Relaxed structures: Si3N4

In Si3N4, one Si atom in 12 was replaced by Al, In or Sb. All runs used one cell of 28 atoms, in which the atoms and the lattice relaxed.

Sb substituting for Si in Si3N4 (P63/m), 1 in 12, spin-polarized, relaxed in r2SCAN (VASP):
28
Lattice="-5.9277 0 0 0 -3.9179 -6.7178 0 -3.7507 6.6214" pbc="T T T"
N -3.705 -4.909 -4.594
N -0.741 -4.908 -4.545
Si -5.192 -4.102 -4.037
Si -2.218 -4.102 -4.037
N -5.191 -3.921 -2.301
N -2.218 -3.921 -2.301
N -3.705 -1.548 -2.076
N -0.741 -1.536 -2.131
Si -5.196 -2.315 -1.624
Si -2.214 -2.315 -1.624
Si -5.236 -5.22 -1.157
Si -2.173 -5.22 -1.157
N -3.705 -5.3 -0.333
N -0.741 -5.056 -0.162
N -5.216 -2.342 0.123
N -2.194 -2.342 0.123
Si -3.705 -2.367 0.998
Si -0.741 -2.393 1.123
Si -3.705 -5.467 1.385
Si -0.741 -5.354 1.551
N -5.189 -6.247 1.903
N -2.22 -6.247 1.903
N -3.705 -3.843 1.868
N -0.741 -3.741 2.272
Sb -3.705 -3.381 3.86
Si -0.741 -3.62 4.031
N -5.398 -2.821 4.793
N -2.012 -2.821 4.793
